Relaxed structures: GaAl2Sb3

In GaAl2Sb3, one Sb atom in 12 (next to 1 Al and 3 Ga) was replaced by Si, P or Sn. All runs used one cell of 24 atoms, in which the atoms and the lattice relaxed.

GaAl2Sb3 (P3m1), relaxed in PBE+D3(BJ) (CP2K):
{"group": "P3m1", "cell": {"a": 4.357, "c": 10.642}, "sites": [["Al", "1b", "1/3", "2/3", 0.6672], ["Al", "1c", "2/3", "1/3", 0.3334], ["Ga", "1a", 0, 0, 0], ["Sb", "1a", 0, 0, 0.7497], ["Sb", "1b", "1/3", "2/3", 0.4165], ["Sb", "1c", "2/3", "1/3", 0.0832]]}

Si substituting for Sb (next to 1 Al and 3 Ga) in GaAl2Sb3 (P3m1), 1 in 12, relaxed in r2SCAN (VASP):
{"group": "P3m1", "cell": {"a": 8.642, "c": 10.646}, "sites": [["Al", "1a", 0, 0, 0.6853], ["Al", "1b", "1/3", "2/3", 0.329], ["Al", "3d", 0.3313, 0.1656, 0.335], ["Al", "3d", 0.5005, 0.0009, 0.6687], ["Ga", "1c", "2/3", "1/3", 0.999], ["Ga", "3d", 0.1539, 0.3077, 0.9946], ["Sb", "1b", "1/3", "2/3", 0.5807], ["Sb", "1c", "2/3", "1/3", 0.2491], ["Sb", "3d", 0.0044, 0.5022, 0.919], ["Sb", "3d", 0.1658, 0.3317, 0.2443], ["Sb", "3d", 0.3291, 0.1645, 0.5855], ["Si", "1a", 0, 0, 0.9158]]}

Si substituting for Sb (next to 1 Al and 3 Ga) in GaAl2Sb3 (P3m1), 1 in 12, relaxed in PBEsol (VASP):
{"group": "P3m1", "cell": {"a": 8.614, "c": 10.619}, "sites": [["Al", "1a", 0, 0, 0.6858], ["Al", "1b", "1/3", "2/3", 0.3292], ["Al", "3d", 0.3314, 0.1657, 0.3349], ["Al", "3d", 0.5005, 0.0011, 0.6691], ["Ga", "1c", "2/3", "1/3", 0.9983], ["Ga", "3d", 0.1539, 0.3077, 0.9945], ["Sb", "1b", "1/3", "2/3", 0.5807], ["Sb", "1c", "2/3", "1/3", 0.2482], ["Sb", "3d", 0.005, 0.5025, 0.9195], ["Sb", "3d", 0.1659, 0.3318, 0.2437], ["Sb", "3d", 0.3287, 0.1643, 0.5854], ["Si", "1a", 0, 0, 0.9164]]}

Si substituting for Sb (next to 1 Al and 3 Ga) in GaAl2Sb3 (P3m1), 1 in 12, relaxed in PBE+D3(BJ) (CP2K):
{"group": "P3m1", "cell": {"a": 8.624, "c": 10.621}, "sites": [["Al", "1a", 0, 0, 0.6848], ["Al", "1b", "1/3", "2/3", 0.3291], ["Al", "3d", 0.3313, 0.1657, 0.3355], ["Al", "3d", 0.5005, 0.0009, 0.6684], ["Ga", "1c", "2/3", "1/3", 0.9984], ["Ga", "3d", 0.1533, 0.3066, 0.9944], ["Sb", "1b", "1/3", "2/3", 0.5805], ["Sb", "1c", "2/3", "1/3", 0.2499], ["Sb", "3d", 0.0054, 0.5027, 0.9184], ["Sb", "3d", 0.1658, 0.3316, 0.2451], ["Sb", "3d", 0.3289, 0.1644, 0.5857], ["Si", "1a", 0, 0, 0.9147]]}

P substituting for Sb (next to 1 Al and 3 Ga) in GaAl2Sb3 (P3m1), 1 in 12, relaxed in r2SCAN (VASP):
{"group": "P3m1", "cell": {"a": 8.65, "c": 10.564}, "sites": [["Al", "1a", 0, 0, 0.6904], ["Al", "1b", "1/3", "2/3", 0.3224], ["Al", "3d", 0.0001, 0.5, 0.6658], ["Al", "3d", 0.3305, 0.1653, 0.336], ["Ga", "1c", "2/3", "1/3", 0.0009], ["Ga", "3d", 0.1563, 0.3127, 0.9935], ["P", "1a", 0, 0, 0.9183], ["Sb", "1b", "1/3", "2/3", 0.5769], ["Sb", "1c", "2/3", "1/3", 0.2539], ["Sb", "3d", 0.0002, 0.5001, 0.9172], ["Sb", "3d", 0.1643, 0.3286, 0.2446], ["Sb", "3d", 0.3271, 0.1636, 0.5888]]}

P substituting for Sb (next to 1 Al and 3 Ga) in GaAl2Sb3 (P3m1), 1 in 12, relaxed in PBEsol (VASP):
{"group": "P3m1", "cell": {"a": 8.627, "c": 10.534}, "sites": [["Al", "1a", 0, 0, 0.6912], ["Al", "1b", "1/3", "2/3", 0.3216], ["Al", "3d", 0.0002, 0.5001, 0.6658], ["Al", "3d", 0.3304, 0.1652, 0.3361], ["Ga", "1c", "2/3", "1/3", 0.001], ["Ga", "3d", 0.1563, 0.3125, 0.9932], ["P", "1a", 0, 0, 0.9192], ["Sb", "1b", "1/3", "2/3", 0.5763], ["Sb", "1c", "2/3", "1/3", 0.2539], ["Sb", "3d", 0.0004, 0.5002, 0.9175], ["Sb", "3d", 0.1642, 0.3284, 0.244], ["Sb", "3d", 0.3266, 0.1633, 0.589]]}

P substituting for Sb (next to 1 Al and 3 Ga) in GaAl2Sb3 (P3m1), 1 in 12, relaxed in PBE+D3(BJ) (CP2K):
{"group": "P3m1", "cell": {"a": 8.634, "c": 10.533}, "sites": [["Al", "1a", 0, 0, 0.6909], ["Al", "1b", "1/3", "2/3", 0.3228], ["Al", "3d", 0.3294, 0.1647, 0.3367], ["Al", "3d", 0.5002, 0.0003, 0.6653], ["Ga", "1c", "2/3", "1/3", 0.0031], ["Ga", "3d", 0.1566, 0.3133, 0.9916], ["P", "1a", 0, 0, 0.918], ["Sb", "1b", "1/3", "2/3", 0.5773], ["Sb", "1c", "2/3", "1/3", 0.2571], ["Sb", "3d", 0.1644, 0.3289, 0.2446], ["Sb", "3d", 0.3264, 0.1632, 0.5892], ["Sb", "3d", 0.5002, 0.0004, 0.9162]]}

Sn substituting for Sb (next to 1 Al and 3 Ga) in GaAl2Sb3 (P3m1), 1 in 12, relaxed in r2SCAN (VASP):
{"group": "P3m1", "cell": {"a": 8.709, "c": 10.725}, "sites": [["Al", "1a", 0, 0, 0.6658], ["Al", "1b", "1/3", "2/3", 0.336], ["Al", "3d", 0.3346, 0.1673, 0.3321], ["Al", "3d", 0.5004, 0.0008, 0.6684], ["Ga", "1c", "2/3", "1/3", 0.9981], ["Ga", "3d", 0.1635, 0.327, 0.002], ["Sb", "1b", "1/3", "2/3", 0.5854], ["Sb", "1c", "2/3", "1/3", 0.2459], ["Sb", "3d", 0.0024, 0.5012, 0.9185], ["Sb", "3d", 0.1673, 0.3346, 0.2495], ["Sb", "3d", 0.3342, 0.1671, 0.5816], ["Sn", "1a", 0, 0, 0.9125]]}

Sn substituting for Sb (next to 1 Al and 3 Ga) in GaAl2Sb3 (P3m1), 1 in 12, relaxed in PBEsol (VASP):
{"group": "P3m1", "cell": {"a": 8.682, "c": 10.695}, "sites": [["Al", "1a", 0, 0, 0.6661], ["Al", "1b", "1/3", "2/3", 0.3364], ["Al", "3d", 0.3348, 0.1674, 0.332], ["Al", "3d", 0.5005, 0.0009, 0.6688], ["Ga", "1c", "2/3", "1/3", 0.9975], ["Ga", "3d", 0.1634, 0.3267, 0.0018], ["Sb", "1b", "1/3", "2/3", 0.5857], ["Sb", "1c", "2/3", "1/3", 0.245], ["Sb", "3d", 0.0029, 0.5014, 0.919], ["Sb", "3d", 0.1674, 0.3348, 0.2491], ["Sb", "3d", 0.3342, 0.1671, 0.5815], ["Sn", "1a", 0, 0, 0.9128]]}

Sn substituting for Sb (next to 1 Al and 3 Ga) in GaAl2Sb3 (P3m1), 1 in 12, relaxed in PBE+D3(BJ) (CP2K):
{"group": "P3m1", "cell": {"a": 8.694, "c": 10.71}, "sites": [["Al", "1a", 0, 0, 0.6651], ["Al", "1b", "1/3", "2/3", 0.3369], ["Al", "3d", 0.3349, 0.1675, 0.3324], ["Al", "3d", 0.5004, 0.0009, 0.6678], ["Ga", "1c", "2/3", "1/3", 0.9974], ["Ga", "3d", 0.1639, 0.3279, 0.0024], ["Sb", "1b", "1/3", "2/3", 0.5857], ["Sb", "1c", "2/3", "1/3", 0.2462], ["Sb", "3d", 0.0027, 0.5013, 0.9174], ["Sb", "3d", 0.1674, 0.3349, 0.2508], ["Sb", "3d", 0.3342, 0.1671, 0.5814], ["Sn", "1a", 0, 0, 0.9118]]}
